Relaxed structures: InGaS2

One point defect at a time was put into InGaS2: S vacancy (next to 1 Ga and 2 In); In-on-Ga antisite; In vacancy. The perfect cell has 32 atoms. Its lattice was held, and the atoms relaxed.

A neutral S vacancy (next to 1 Ga and 2 In) in InGaS2 (Pmn21), 32-atom cell, relaxed in PBEsol:
31
Lattice="-7.5456 4.4638 0 7.5456 4.4638 0 0 -4.4638 -10.1422" pbc="T T T"
In -0.084 -0.56 -9.032
In 3.857 -0.56 -9.032
In -4.126 -0.506 -8.939
In 0.353 3.958 -8.939
S -2.023 0.981 -8.536
S 1.886 1.01 -8.508
S 5.796 0.981 -8.536
S 0.096 -1.443 -6.653
S -3.869 3.021 -6.653
S -0.013 3.102 -6.55
S 3.786 3.102 -6.55
Ga -5.659 1.457 -6.55
Ga -1.925 1.71 -6.352
Ga 5.698 1.71 -6.352
Ga 1.886 1.703 -6.292
In 1.886 5.09 -3.976
In 1.886 0.64 -3.883
In -1.896 0.654 -3.928
In -1.877 5.118 -3.928
S -0.003 3.432 -3.451
S 3.776 3.432 -3.451
S -0.004 -0.996 -3.44
S -3.769 3.467 -3.44
S -1.903 1.354 -1.473
S -1.87 5.817 -1.473
S 1.886 5.799 -1.507
S 1.886 1.36 -1.396
Ga -3.796 2.782 -1.217
Ga -0.015 2.769 -1.246
Ga 3.788 2.769 -1.246
Ga 0.023 7.246 -1.217

A neutral In-on-Ga antisite in InGaS2 (Pmn21), 32-atom cell, relaxed in PBEsol:
32
Lattice="-7.5456 4.4638 0 7.5456 4.4638 0 0 -4.4638 -10.1422" pbc="T T T"
In -3.768 -0.621 -9.024
In -0.024 -0.627 -9.019
In 3.796 -0.627 -9.019
In -0.005 3.843 -9.024
S -5.659 1.04 -8.642
S 1.886 1.001 -8.526
S -1.896 1.054 -8.547
S 5.668 1.054 -8.547
S -0.104 -1.23 -6.562
S -3.669 3.233 -6.562
S 0.03 3.161 -6.573
S 3.743 3.161 -6.573
Ga 1.886 1.719 -6.339
Ga -1.858 1.756 -6.343
Ga 5.631 1.756 -6.343
In -5.659 1.668 -6.244
In -1.884 0.641 -3.954
In 1.886 0.627 -3.95
In -1.888 5.105 -3.954
In 1.886 4.996 -3.781
S -0.003 -1.024 -3.461
S -3.769 3.44 -3.461
S -0.037 3.399 -3.448
S 3.809 3.399 -3.448
S -1.903 1.289 -1.491
S 1.886 1.313 -1.515
S -1.869 5.753 -1.491
S 1.886 5.787 -1.417
Ga -3.757 2.741 -1.263
Ga -0.015 7.205 -1.263
Ga -0.02 2.703 -1.247
Ga 3.793 2.703 -1.247

A neutral In vacancy in InGaS2 (Pmn21), 32-atom cell, spin-polarized, relaxed in PBEsol:
31
Lattice="-7.5456 4.4638 0 7.5456 4.4638 0 0 -4.4638 -10.1422" pbc="T T T"
In -0.018 -0.544 -9.1
In 3.791 -0.544 -9.1
In -3.68 -0.781 -8.998
In -0.093 3.683 -8.998
S -5.659 0.869 -8.695
S -1.912 1.035 -8.48
S 5.685 1.035 -8.48
S 1.886 1.04 -8.435
Ga -5.659 2.051 -6.851
S -0.029 -1.299 -6.557
S -3.743 3.164 -6.557
S -0.028 3.164 -6.505
S 3.801 3.164 -6.505
Ga -1.848 1.659 -6.241
Ga 5.62 1.659 -6.241
Ga 1.886 1.79 -6.237
In -1.986 0.531 -3.859
In 1.886 0.659 -3.873
In -1.787 4.995 -3.859
S 0.003 -1.021 -3.456
S -3.776 3.443 -3.456
S 0.213 3.616 -3.396
S 3.56 3.616 -3.396
S -1.88 1.313 -1.447
S 1.886 1.309 -1.445
S 1.886 5.693 -1.444
S -1.893 5.777 -1.447
Ga -3.826 2.647 -1.302
Ga -0.006 2.743 -1.338
Ga 3.779 2.743 -1.338
Ga 0.054 7.111 -1.302
